Relaxed structures: Sc2Te3

In Sc2Te3, one Te atom in 18 (4-fold site) was replaced by As, Sb or Bi. All runs used one cell of 30 atoms, in which the atoms and the lattice relaxed.

Sc2Te3 (P-1), relaxed in PBEsol (our DFT code):
{"group": "P-1", "cell": {"a": 4.039, "b": 7.124, "c": 10.235, "alpha": 77.01, "beta": 89.93, "gamma": 89.87}, "sites": [["Sc", "2i", 0.2498, 0.1312, 0.8536], ["Sc", "2i", 0.2507, 0.27, 0.4928], ["Te", "2i", 0.2493, 0.971, 0.3366], ["Te", "2i", 0.2495, 0.5223, 0.6779], ["Te", "2i", 0.251, 0.7429, 0.9947]]}

Sc2Te3 (P-1), relaxed in HSE06 (our DFT code):
{"group": "P-1", "cell": {"a": 4.123, "b": 7.254, "c": 10.447, "alpha": 76.86, "beta": 89.96, "gamma": 89.93}, "sites": [["Sc", "2i", 0.2494, 0.7287, 0.5111], ["Sc", "2i", 0.25, 0.87, 0.147], ["Te", "2i", 0.2495, 0.2496, 0.0011], ["Te", "2i", 0.2504, 0.0346, 0.6587], ["Te", "2i", 0.2505, 0.4814, 0.3274]]}

As substituting for Te (4-fold site) in Sc2Te3 (P-1), 1 in 18, relaxed in PBEsol (our DFT code):
30
Lattice="-7.1057 4.0506 -0.014 7.0749 8.0472 0.0157 2.3163 -4.04 -9.8971" pbc="T T T"
Te 0.563 -1.026 -9.769
Te 0.448 3.023 -9.847
Te 7.551 2.986 -9.843
Sc 3.089 -1.007 -8.357
Sc 2.891 3.02 -8.449
Sc 2.885 7.046 -8.448
Te 5.261 3 -6.718
Te 5.25 7.057 -6.714
Te 1.72 1.004 -6.578
Te 1.714 5.024 -6.572
Te 1.706 9.06 -6.585
As -1.957 3.031 -6.537
Sc -0.819 1.135 -5.101
Sc -0.835 4.924 -5.096
Sc 6.34 5.033 -5.027
Sc -4.025 3.03 -4.902
Sc 3.037 3.001 -4.879
Sc 3.019 7.053 -4.87
Te 0.539 -0.977 -3.373
Te 0.512 7.03 -3.37
Te 0.563 3.03 -3.316
Te -2.987 1.003 -3.164
Te 4.107 5.026 -3.179
Te -2.999 5.056 -3.163
Sc -0.577 1.01 -1.453
Sc -0.598 9.069 -1.48
Sc -0.6 5.033 -1.443
Te -5.223 5.041 -0.068
Te 1.867 5.071 -0.065
Te 1.837 9.079 -0.064

As substituting for Te (4-fold site) in Sc2Te3 (P-1), 1 in 18, relaxed in r2SCAN (VASP):
30
Lattice="-7.2487 4.1387 -0.0067 7.2241 8.2343 0.0097 2.3713 -4.1316 -10.1161" pbc="T T T"
Te 0.538 3.09 -10.097
Te 7.785 3.062 -10.096
Te 0.652 -1.048 -10.023
Sc 2.962 3.09 -8.621
Sc 2.959 7.206 -8.62
Sc 3.161 -1.03 -8.522
Te 5.344 3.073 -6.817
Te 5.331 7.217 -6.813
Te 1.786 1.037 -6.686
Te 1.781 5.137 -6.682
Te 1.78 9.263 -6.689
As -2.023 3.098 -6.638
Sc -0.84 1.169 -5.251
Sc -0.854 5.023 -5.247
Sc 6.483 5.15 -5.168
Sc -4.103 3.099 -4.977
Sc 3.099 3.071 -4.956
Sc 3.08 7.214 -4.945
Te 0.529 -1.006 -3.479
Te 0.506 7.194 -3.474
Te 0.548 3.097 -3.43
Te -3.015 1.027 -3.281
Te 4.228 5.143 -3.301
Te -3.023 5.167 -3.277
Sc -0.579 1.032 -1.502
Sc -0.6 5.148 -1.49
Sc -0.6 9.277 -1.523
Te -5.387 5.154 -0.027
Te 1.85 5.182 -0.028
Te 1.819 9.285 -0.034

As substituting for Te (4-fold site) in Sc2Te3 (P-1), 1 in 18, relaxed in HSE06 (our DFT code):
30
Lattice="-7.21 4.0853 0.0221 7.2273 8.2013 -0.0248 2.3922 -4.09 -10.1146" pbc="T T T"
Te 0.683 -1.021 -10.028
Sc 2.986 3.079 -8.628
Sc 2.995 7.166 -8.627
Sc 3.17 -1.012 -8.525
Te 5.351 3.069 -6.835
Te 5.351 7.185 -6.831
Te 1.793 1.048 -6.691
Te 1.803 5.117 -6.687
Te 1.815 9.215 -6.696
As -1.987 3.07 -6.632
Sc -0.818 1.152 -5.231
Sc -0.817 4.98 -5.232
Sc 6.494 5.13 -5.188
Sc -4.05 3.074 -4.961
Sc 3.126 3.068 -4.973
Sc 3.12 7.186 -4.963
Te 0.554 -1 -3.48
Te 0.561 7.138 -3.477
Te 0.592 3.071 -3.425
Te -2.975 1.014 -3.262
Te -2.967 5.126 -3.261
Te 4.257 5.126 -3.32
Sc -0.555 1.028 -1.496
Sc -0.558 5.112 -1.489
Sc -0.546 9.217 -1.526
Te -5.345 5.084 0.011
Te 1.87 5.141 -0.022
Te -1.807 7.178 0
Te 5.412 7.173 -0.025
Te 1.851 9.214 -0.029

Sb substituting for Te (4-fold site) in Sc2Te3 (P-1), 1 in 18, relaxed in PBEsol (our DFT code):
30
Lattice="-7.1229 4.0459 -0.026 7.1085 8.0664 0.0278 2.3011 -4.0417 -9.9312" pbc="T T T"
Te 0.449 -1.021 -9.871
Te 7.562 3.009 -9.851
Te 0.437 3.026 -9.85
Sc 2.907 -1.012 -8.45
Sc 2.908 3.032 -8.474
Sc 2.887 7.057 -8.472
Sb -1.838 3.035 -6.785
Te 5.273 3.013 -6.72
Te 5.261 7.075 -6.719
Te 1.734 1.02 -6.594
Te 1.738 5.036 -6.586
Te 1.715 9.067 -6.59
Sc -0.751 1.044 -5.052
Sc -0.758 5.013 -5.053
Sc 6.355 5.045 -5.026
Sc -4.059 3.029 -4.935
Sc 3.049 3.018 -4.878
Sc 3.038 7.06 -4.875
Te 0.562 -1.005 -3.354
Te 0.567 3.032 -3.315
Te 0.536 7.062 -3.344
Te -2.985 1.01 -3.209
Te -2.99 5.042 -3.207
Te 4.129 5.038 -3.177
Sc -0.603 1.008 -1.457
Sc -0.613 9.08 -1.458
Sc -0.615 5.046 -1.447
Te -5.272 5.055 -0.073
Te 1.841 5.052 -0.052
Te 1.838 9.092 -0.065

Sb substituting for Te (4-fold site) in Sc2Te3 (P-1), 1 in 18, relaxed in r2SCAN (VASP):
30
Lattice="-7.2669 4.1291 -0.0171 7.27 8.2637 0.0147 2.3589 -4.1285 -10.1599" pbc="T T T"
Te 0.542 -1.032 -10.13
Te 0.534 3.104 -10.125
Te 7.807 3.1 -10.123
Sc 2.979 3.106 -8.66
Sc 2.971 7.228 -8.66
Sc 2.99 -1.028 -8.631
Sb -1.905 3.105 -6.877
Te 5.364 3.094 -6.831
Te 5.358 7.244 -6.829
Te 1.807 1.051 -6.711
Te 1.819 5.161 -6.704
Te 1.798 9.284 -6.71
Sc -0.759 1.068 -5.198
Sc -0.754 5.126 -5.205
Sc 6.51 5.168 -5.182
Sc -4.148 3.094 -5.007
Sc 3.121 3.096 -4.964
Sc 3.114 7.233 -4.962
Te 0.546 -1.03 -3.464
Te 0.542 7.229 -3.46
Te 0.564 3.099 -3.432
Te -3.011 1.033 -3.328
Te -3.006 5.154 -3.333
Te 4.261 5.164 -3.311
Sc -0.61 1.035 -1.5
Sc -0.612 5.161 -1.497
Sc -0.605 9.293 -1.506
Te -5.439 5.157 -0.036
Te 1.825 5.17 -0.025
Te 1.827 9.298 -0.033

Sb substituting for Te (4-fold site) in Sc2Te3 (P-1), 1 in 18, relaxed in HSE06 (our DFT code):
30
Lattice="-7.2362 4.0873 -0.0033 7.2726 8.2389 -0.0019 2.3619 -4.0976 -10.1271" pbc="T T T"
Te 0.556 -1.016 -10.1
Te 0.56 3.103 -10.099
Te 7.811 3.112 -10.109
Sc 2.989 -1.016 -8.607
Sc 2.987 3.098 -8.638
Sc 2.993 7.197 -8.637
Sb -1.884 3.086 -6.863
Te 5.364 3.087 -6.822
Te 5.372 7.223 -6.822
Te 1.808 1.058 -6.687
Te 1.834 5.146 -6.681
Te 1.822 9.246 -6.685
Sc -0.756 1.062 -5.173
Sc -0.738 5.086 -5.181
Sc 6.507 5.152 -5.178
Sc -4.102 3.075 -4.983
Sc 3.139 3.092 -4.957
Sc 3.144 7.211 -4.955
Te 0.554 -1.027 -3.459
Te 0.576 7.185 -3.456
Te 0.587 3.079 -3.421
Te -2.988 1.022 -3.3
Te -2.972 5.125 -3.305
Te 4.276 5.151 -3.306
Sc -0.594 1.027 -1.491
Sc -0.588 5.135 -1.489
Sc -0.566 9.244 -1.504
Te -5.408 5.103 -0.02
Te 1.838 5.139 -0.023
Te 1.852 9.245 -0.032

Bi substituting for Te (4-fold site) in Sc2Te3 (P-1), 1 in 18, relaxed in PBEsol (our DFT code):
30
Lattice="-7.0914 4.0192 -0.0264 7.1252 8.0978 0.0218 2.2825 -4.0288 -9.9789" pbc="T T T"
Te 0.415 -0.998 -9.946
Te 0.457 3.048 -9.899
Te 7.558 3.058 -9.9
Sc 2.847 -1.004 -8.516
Sc 2.927 3.046 -8.519
Sc 2.911 7.073 -8.516
Bi -1.768 3.051 -6.902
Te 5.282 3.034 -6.746
Te 5.281 7.109 -6.745
Te 1.741 1.037 -6.635
Te 1.76 5.054 -6.624
Te 1.746 9.086 -6.626
Sc -0.727 1.014 -5.044
Sc -4.055 3.012 -4.952
Sc -0.703 5.036 -5.05
Sc 6.363 5.066 -5.047
Sc 3.059 3.044 -4.903
Sc 3.06 7.081 -4.906
Te 0.562 -1.013 -3.354
Te 0.584 3.027 -3.326
Te 0.578 7.073 -3.346
Te -2.975 1.001 -3.231
Te -2.961 5.027 -3.242
Te 4.141 5.06 -3.198
Sc -0.608 1.009 -1.462
Sc -0.605 5.05 -1.462
Sc -0.58 9.086 -1.461
Te -5.256 5.023 -0.07
Te 1.841 5.041 -0.059
Te 1.869 9.092 -0.064

Bi substituting for Te (4-fold site) in Sc2Te3 (P-1), 1 in 18, relaxed in r2SCAN (VASP):
30
Lattice="-7.2467 4.1084 -0.0236 7.2889 8.291 0.0134 2.338 -4.1167 -10.191" pbc="T T T"
Te 0.504 -1.012 -10.182
Te 0.54 3.126 -10.156
Te 7.803 3.142 -10.15
Sc 2.932 -1.02 -8.681
Sc 2.989 3.12 -8.691
Sc 2.986 7.245 -8.691
Bi -1.848 3.122 -6.986
Te 5.372 3.113 -6.847
Te 5.376 7.274 -6.846
Te 1.812 1.063 -6.737
Te 1.839 5.179 -6.727
Te 1.822 9.302 -6.733
Sc -0.745 1.044 -5.186
Sc -0.709 5.151 -5.2
Sc 6.516 5.188 -5.196
Sc -4.151 3.078 -5.02
Sc 3.13 3.119 -4.979
Sc 3.133 7.253 -4.981
Te 0.542 -1.035 -3.463
Te 0.572 7.241 -3.462
Te 0.575 3.098 -3.442
Te -2.985 5.143 -3.365
Te -3.009 1.027 -3.342
Te 4.272 5.183 -3.322
Sc -0.617 1.037 -1.502
Sc -0.609 5.165 -1.508
Sc -0.582 9.3 -1.509
Te -5.432 5.133 -0.041
Te 1.822 5.162 -0.034
Te 1.851 9.299 -0.034

Bi substituting for Te (4-fold site) in Sc2Te3 (P-1), 1 in 18, relaxed in HSE06 (our DFT code):
30
Lattice="-7.2334 4.0811 -0.0135 7.2819 8.2473 0.0049 2.3456 -4.0932 -10.1507" pbc="T T T"
Te 0.511 -1.009 -10.145
Te 0.553 3.11 -10.119
Te 7.802 3.125 -10.12
Sc 2.986 3.103 -8.658
Sc 2.989 7.203 -8.657
Sc 2.923 -1.014 -8.647
Bi -1.835 3.099 -6.975
Te 5.365 3.09 -6.829
Te 5.377 7.235 -6.83
Te 1.808 1.062 -6.701
Te 1.843 5.153 -6.691
Te 1.827 9.252 -6.697
Sc -0.743 1.04 -5.163
Sc -0.712 5.11 -5.172
Sc 6.507 5.158 -5.182
Sc -4.114 3.068 -4.999
Sc 3.142 3.101 -4.961
Sc 3.151 7.217 -4.964
Te 0.551 -1.032 -3.459
Te 0.583 7.194 -3.457
Te 0.587 3.078 -3.428
Te -2.992 1.022 -3.318
Te -2.97 5.118 -3.33
Te 4.279 5.158 -3.309
Sc -0.607 1.026 -1.493
Sc -0.596 5.136 -1.496
Sc -0.563 9.247 -1.501
Te -5.422 5.101 -0.03
Te 1.825 5.131 -0.025
Te 1.857 9.245 -0.03
